Orthorhombic Zr2MoGe2Si4 from first principles

This crystal was derived from Ti2MoGe2Si4 (C222; itself made from Ti2MoSi6 by substitution) by replacing Ti by Zr.

Structure relaxed by r2SCAN in the program VASP. Relaxed separately: PBEsol (GPAW) and the machine-learned potential PET-OMat-S.

Computing times, on virtual CPUs of a shared Intel Xeon server
Method | k-points | One run
r2SCAN (VASP) | 8×8×5 | not given
r2SCAN (GPAW) | 8×8×5 | 4.9 min on 8 CPUs
PBEsol (GPAW) | 8×8×5 | 2 min on 4 CPUs
mBEEF (VASP) | 8×8×5 | not given
PET-OMat-S | n/a | under 1 s on 1 CPU
One run is the wall time to compute the 9-atom cell from scratch, at fixed geometry with those k-points, plus any analysis of its bands, orbitals and charges, which differs between methods.

The density of states is a broadened average over interpolated bands, and can be 20% or more from the value at the Fermi level itself.

The crystal is orthorhombic (C222). Its primitive cell in extended XYZ format, in Å:
9
Lattice="0 -4.341 2.4477 0 4.341 2.4477 -6.7466 0 0" pbc="T T T"
Si -4.536 0.629 1.173
Si -2.211 0.629 3.722
Si -4.536 -0.629 3.722
Si -2.211 -0.629 1.173
Zr -4.458 -2.17 1.224
Zr -2.289 2.17 1.224
Ge 0 2.912 2.448
Ge 0 -2.912 2.448
Mo 0 0 2.448

At 0 K, PET-OMat-S finds no imaginary vibration in a supercell of 72 atoms.

Property | Method and value
Formation energy (eV/atom) | r2SCAN gives −0.413, PBEsol gives −0.563, PET-OMat-S gives −0.434
Volume per atom (Å³) | r2SCAN gives 15.93, PBEsol gives 15.64, PET-OMat-S gives 16.18
Bulk modulus (GPa) | PET-OMat-S gives 132
Density of states at E_F (states/eV per atom) | r2SCAN gives 0.26, PBEsol gives 0.27

It has no band gap in r2SCAN, and the states at the Fermi level are mainly Zr d and Mo d.